Relaxed structures from a DFT study of Cl on O's site in GeO2 (P42/mnm)

They can include metastable forms, forms that only their symmetry keeps from distorting, and reference structures, such as a clean host or a free molecule. Many lattices were held, and may come from another functional.

A supercell with the defect (1 Cl, 24 Ge and 47 O atoms, charge +1), relaxed in r2SCAN:
72
Lattice="-8.8416 0 0 0 -8.8416 0 -4.4208 -4.4208 8.6625" pbc="T T T"
Ge -4.415 -8.834 0
Cl -7.548 -7.548 0
O -3.067 -7.487 0
O -1.32 -5.795 0
O -5.743 -5.744 0
Ge -8.833 -4.415 0
Ge -4.41 -4.41 0
O -7.487 -3.067 0
O -3.102 -3.102 0
O -1.474 -1.474 0
O -5.795 -1.32 0
Ge -0.243 -0.243 0
O -0.92 -8.051 1.439
Ge -2.217 -6.63 1.449
O -0.87 -3.576 1.443
Ge -6.63 -2.217 1.449
O -8.05 -0.92 1.439
O -3.576 -0.87 1.443
O -5.242 -7.931 1.461
O -3.568 -5.283 1.456
O -7.93 -5.242 1.462
O -5.283 -3.569 1.455
Ge -2.266 -2.267 1.469
Ge -6.484 -6.485 1.579
O -10.21 -10.209 2.87
O -5.778 -10.177 2.876
Ge -8.839 -8.839 2.881
Ge -4.412 -8.837 2.894
O -7.455 -7.456 2.886
O -3.071 -7.479 2.899
O -10.177 -5.778 2.876
Ge -8.837 -4.412 2.894
Ge -4.393 -4.393 2.912
O -7.479 -3.071 2.899
O -3.081 -3.081 2.896
O -5.716 -5.717 2.992
Ge -6.621 -11.042 4.331
O -7.957 -9.677 4.311
O -3.562 -9.705 4.326
O -9.676 -7.958 4.311
O -5.284 -7.983 4.336
Ge -11.042 -6.621 4.331
O -7.983 -5.284 4.336
O -9.705 -3.562 4.326
Ge -2.213 -2.214 4.299
Ge -6.634 -6.635 4.364
O -3.536 -5.256 4.351
O -5.255 -3.537 4.351
O -10.137 -10.138 5.67
O -5.756 -10.199 5.787
Ge -8.814 -8.814 5.751
Ge -4.416 -8.833 5.769
O -7.502 -7.502 5.767
O -3.058 -7.492 5.763
O -10.199 -5.756 5.786
O -5.788 -5.789 5.792
Ge -8.833 -4.417 5.769
Ge -4.418 -4.418 5.782
O -7.491 -3.059 5.763
O -3.035 -3.035 5.776
Ge -10.905 -10.905 7.084
O -5.34 -12.471 7.224
O -9.662 -12.351 7.201
Ge -6.637 -11.051 7.214
O -12.351 -9.663 7.201
O -7.989 -9.704 7.207
O -9.703 -7.989 7.207
O -5.29 -7.997 7.219
Ge -6.687 -6.687 7.194
Ge -11.051 -6.638 7.214
O -12.471 -5.341 7.224
O -7.997 -5.291 7.219

A supercell with the defect (1 Cl, 64 Ge and 127 O atoms, charge +1), relaxed in r2SCAN:
192
Lattice="-8.8416 -8.8416 0 8.8416 -8.8416 0 0 -8.8416 11.55" pbc="T T T"
O -1.307 -14.644 0
Ge -4.416 -13.258 0
Ge 0.016 -13.247 0
O -3.065 -11.906 0
O 1.36 -11.908 0
O -1.349 -10.191 0
O 3.075 -10.206 0
O -5.802 -10.148 0
Ge 4.412 -8.851 0
Ge -4.406 -8.826 0
Ge 0.003 -8.838 0
Cl -7.551 -7.55 0
O -3.067 -7.482 0
O 1.354 -7.487 0
O 5.771 -7.495 0
O -1.364 -5.767 0
O 3.074 -5.767 0
O -5.748 -5.748 0
Ge -4.414 -4.414 0
Ge -0.009 -4.43 0
O -3.106 -3.106 0
O 1.347 -3.071 0
O -1.481 -1.481 0
Ge -0.25 -0.25 0
O -0.923 -16.899 1.442
Ge -2.217 -15.474 1.443
O -3.55 -14.114 1.437
O -5.272 -12.391 1.437
O -0.853 -12.412 1.442
Ge -6.633 -11.059 1.443
Ge -2.207 -11.049 1.44
O -8.057 -9.764 1.442
O -3.571 -9.695 1.442
O 0.862 -9.699 1.442
O 5.272 -9.718 1.448
O -0.858 -7.98 1.442
O 3.565 -7.986 1.441
Ge 2.213 -6.628 1.437
O 0.856 -5.277 1.441
O -0.877 -3.569 1.448
O 0.914 -14.087 1.466
O 3.556 -12.417 1.464
Ge 6.57 -11.113 1.486
Ge 2.212 -11.05 1.451
O -5.245 -7.928 1.466
Ge -2.208 -6.629 1.451
O -3.576 -5.286 1.464
Ge 2.354 -15.329 1.591
Ge -0.006 -17.689 2.893
O -3.075 -16.326 2.888
O 1.377 -16.306 2.9
O -1.327 -14.633 2.875
Ge -4.415 -13.257 2.88
Ge 0.003 -13.253 2.897
Ge 4.449 -13.234 2.923
O -7.484 -11.917 2.887
O -3.065 -11.907 2.877
O 1.354 -11.905 2.898
O 5.765 -11.919 2.927
O -5.791 -10.169 2.875
O -1.35 -10.191 2.88
O 3.074 -10.193 2.892
O 7.472 -10.211 2.892
Ge -4.412 -8.838 2.897
Ge 0.003 -8.839 2.884
Ge 4.42 -8.84 2.889
O -3.063 -7.488 2.898
O 1.355 -7.487 2.876
O -1.352 -5.768 2.892
O 3.076 -5.765 2.872
Ge 0.001 -4.421 2.889
O 3.118 -14.565 3.008
O 0.858 -18.536 4.329
O -0.853 -16.825 4.329
O 3.564 -16.818 4.342
Ge -2.206 -15.471 4.327
O -3.551 -14.114 4.318
O 0.865 -14.12 4.342
O -5.272 -12.393 4.318
O -0.859 -12.405 4.33
O 7.983 -12.401 4.335
Ge -6.63 -11.048 4.327
Ge -2.208 -11.05 4.319
Ge 2.213 -11.045 4.34
O -3.563 -9.701 4.331
O 0.86 -9.699 4.327
O 5.282 -9.7 4.335
O -0.857 -7.981 4.327
O 3.563 -7.981 4.326
Ge -2.203 -6.628 4.34
Ge 2.216 -6.625 4.306
O 0.861 -5.279 4.326
Ge 2.195 -15.488 4.394
O 5.3 -14.108 4.357
O 3.575 -12.383 4.357
Ge 6.645 -11.038 4.358
O -5.77 -14.611 5.747
O 1.346 -7.495 5.743
O -1.345 -19.028 5.79
O 3.066 -19.023 5.767
Ge -4.418 -17.68 5.771
Ge -0.001 -17.684 5.783
Ge 4.424 -17.68 5.779
O -3.064 -16.331 5.769
O 1.346 -16.337 5.807
O -1.341 -14.618 5.768
O 3.072 -14.612 5.803
Ge -8.838 -13.259 5.771
Ge -4.414 -13.255 5.757
Ge 0.004 -13.26 5.779
Ge 4.428 -13.255 5.793
O -7.49 -11.905 5.769
O -3.061 -11.903 5.761
O 1.352 -11.905 5.781
O 5.781 -11.903 5.789
O -1.345 -10.186 5.76
O 3.065 -10.182 5.783
Ge -0.001 -8.842 5.767
O -3.064 -7.49 5.781
O -1.34 -5.776 5.783
O -0.859 -21.246 7.22
Ge -2.208 -19.891 7.231
Ge 2.213 -19.887 7.21
O -3.563 -18.543 7.22
O 0.86 -18.54 7.223
O -5.278 -16.818 7.208
O -0.857 -16.823 7.223
O 3.563 -16.822 7.224
Ge -6.647 -15.488 7.157
Ge -2.204 -15.47 7.21
Ge 2.216 -15.467 7.244
Ge 6.635 -15.471 7.223
O -7.977 -14.12 7.208
O -3.542 -14.108 7.193
O 0.861 -14.121 7.225
O 5.29 -14.114 7.232
O -5.266 -12.383 7.193
O -0.858 -12.401 7.215
O 3.569 -12.393 7.232
Ge -2.197 -11.038 7.192
Ge 2.212 -11.048 7.223
O -3.56 -9.7 7.215
O 0.858 -9.695 7.221
O -0.853 -7.983 7.221
O -5.723 -14.565 8.543
O -7.465 -16.306 8.65
Ge -4.392 -13.234 8.628
O -3.077 -11.919 8.623
Ge 0.003 -22.095 8.653
O -3.065 -20.749 8.673
O 1.354 -20.746 8.652
O -1.35 -19.033 8.671
O 3.074 -19.035 8.659
Ge -4.412 -17.68 8.653
Ge 0.003 -17.68 8.666
Ge 4.42 -17.682 8.661
O -3.063 -16.329 8.652
O 1.355 -16.328 8.674
O 5.767 -16.326 8.663
O -1.352 -14.61 8.659
O 3.076 -14.607 8.678
O 7.514 -14.633 8.675
Ge 0.001 -13.263 8.661
Ge 4.426 -13.257 8.67
O 1.357 -11.917 8.663
O -1.369 -10.21 8.658
O 3.05 -10.169 8.675
Ge -0.006 -8.847 8.657
Ge -6.487 -15.329 9.96
O 0.914 -22.928 10.085
O -0.853 -21.254 10.108
O 3.556 -21.259 10.087
Ge -2.207 -19.89 10.111
Ge 2.212 -19.892 10.099
O 5.272 -18.56 10.102
O -3.571 -18.536 10.108
O 0.862 -18.541 10.108
O 7.919 -16.898 10.108
O -5.245 -16.769 10.085
O -0.858 -16.821 10.108
O 3.565 -16.827 10.109
Ge -2.208 -15.471 10.099
Ge 2.213 -15.47 10.114
Ge 6.624 -15.474 10.107
O -3.576 -14.128 10.087
O 0.856 -14.118 10.109
O 5.292 -14.114 10.113
O -0.877 -12.411 10.102
O 3.569 -12.391 10.113
Ge -2.272 -11.113 10.064
Ge 2.209 -11.059 10.107
O 0.784 -9.764 10.108

A supercell with the defect (1 Cl, 24 Ge and 47 O atoms, charge +1), relaxed in HSE06:
72
Lattice="-8.834 0 0 0 -8.834 0 -4.417 -4.417 8.6365" pbc="T T T"
Ge -4.41 -8.824 0
Cl -7.539 -7.538 0
O -3.061 -7.478 0
O -1.318 -5.789 0
O -5.739 -5.738 0
Ge -8.824 -4.41 0
Ge -4.405 -4.405 0
O -7.478 -3.061 0
O -3.097 -3.097 0
O -1.471 -1.471 0
O -5.789 -1.318 0
Ge -0.242 -0.242 0
O -0.913 -8.042 1.434
Ge -2.213 -6.622 1.445
O -0.866 -3.573 1.439
Ge -6.622 -2.213 1.444
O -8.041 -0.913 1.433
O -3.573 -0.866 1.439
O -5.236 -7.923 1.457
O -3.564 -5.274 1.451
O -7.923 -5.235 1.457
O -5.275 -3.564 1.451
Ge -2.263 -2.263 1.465
Ge -6.477 -6.477 1.575
O -10.201 -10.201 2.861
O -5.772 -10.168 2.868
Ge -8.829 -8.829 2.871
Ge -4.407 -8.827 2.885
O -3.065 -7.47 2.89
O -7.445 -7.445 2.878
O -10.168 -5.772 2.868
Ge -8.827 -4.406 2.885
Ge -4.387 -4.387 2.903
O -7.47 -3.064 2.89
O -3.076 -3.076 2.887
O -5.71 -5.71 2.982
Ge -6.614 -11.03 4.319
O -7.95 -9.665 4.297
O -3.558 -9.693 4.313
O -9.665 -7.95 4.298
O -5.276 -7.975 4.324
Ge -11.031 -6.614 4.318
O -7.975 -5.276 4.324
O -3.533 -5.248 4.339
O -9.693 -3.557 4.313
O -5.248 -3.533 4.339
Ge -2.21 -2.209 4.286
Ge -6.627 -6.627 4.351
O -10.127 -10.127 5.655
Ge -8.804 -8.804 5.733
O -3.053 -7.482 5.747
O -7.481 -3.053 5.747
O -5.751 -10.189 5.769
Ge -4.41 -8.824 5.752
O -7.493 -7.493 5.75
O -10.189 -5.751 5.769
O -5.784 -5.784 5.776
Ge -8.824 -4.41 5.752
Ge -4.412 -4.412 5.765
O -3.028 -3.027 5.758
Ge -10.894 -10.894 7.062
O -5.33 -12.458 7.203
O -9.652 -12.34 7.18
Ge -6.63 -11.039 7.193
O -12.34 -9.653 7.18
O -7.981 -9.692 7.186
O -9.692 -7.981 7.186
O -5.283 -7.99 7.198
Ge -6.68 -6.68 7.172
Ge -11.039 -6.63 7.192
O -12.459 -5.33 7.203
O -7.99 -5.283 7.198

A supercell with the defect (1 Cl, 24 Ge and 47 O atoms, charge +1), relaxed in PBEsol:
72
Lattice="-8.8986 0 0 0 -8.8986 0 -4.4493 -4.4493 8.7285" pbc="T T T"
Ge -4.441 -8.887 0
Cl -7.535 -7.653 0
O -3.077 -7.535 0
O -5.786 -5.775 0
O -1.332 -5.828 0
Ge -8.891 -4.443 0
Ge -4.438 -4.435 0
O -7.53 -3.088 0
O -3.116 -3.121 0
O -1.488 -1.48 0
O -5.834 -1.326 0
Ge -0.254 -0.232 0
O -0.913 -8.09 1.448
O -8.108 -0.925 1.449
O -5.264 -7.974 1.475
Ge -2.23 -6.667 1.461
O -7.991 -5.285 1.468
O -3.596 -5.315 1.467
O -5.313 -3.589 1.467
O -0.87 -3.596 1.455
Ge -2.28 -2.279 1.482
Ge -6.672 -2.228 1.459
O -3.6 -0.874 1.455
Ge -6.528 -6.519 1.59
O -10.279 -10.271 2.892
O -5.818 -10.239 2.897
Ge -8.892 -8.892 2.901
Ge -4.438 -8.891 2.916
O -7.496 -7.502 2.907
O -3.083 -7.525 2.923
O -10.245 -5.811 2.899
Ge -8.893 -4.439 2.916
Ge -4.42 -4.419 2.934
O -7.521 -3.092 2.92
O -3.096 -3.1 2.919
O -5.757 -5.747 3.017
O -8.01 -9.737 4.344
O -9.731 -8.004 4.344
Ge -2.226 -2.226 4.332
Ge -6.661 -11.11 4.363
O -3.588 -9.767 4.36
O -5.313 -8.031 4.37
Ge -11.111 -6.661 4.366
Ge -6.676 -6.676 4.397
O -8.037 -5.317 4.369
O -3.561 -5.287 4.385
O -9.762 -3.581 4.359
O -5.282 -3.554 4.385
O -10.206 -10.196 5.712
O -5.796 -10.259 5.83
Ge -8.87 -8.868 5.795
Ge -4.444 -8.888 5.813
O -7.545 -7.55 5.81
O -3.072 -7.542 5.809
O -10.268 -5.789 5.832
O -5.829 -5.822 5.837
Ge -8.887 -4.441 5.813
Ge -4.442 -4.443 5.828
O -7.531 -3.076 5.806
O -3.047 -3.052 5.822
Ge -10.977 -10.968 7.139
Ge -6.729 -6.728 7.247
O -5.362 -12.538 7.281
O -9.712 -12.423 7.253
Ge -6.68 -11.116 7.269
O -8.046 -9.765 7.262
O -12.44 -9.734 7.261
O -9.762 -8.038 7.262
O -5.319 -8.045 7.274
Ge -11.122 -6.678 7.27
O -12.559 -5.375 7.28
O -8.049 -5.324 7.274
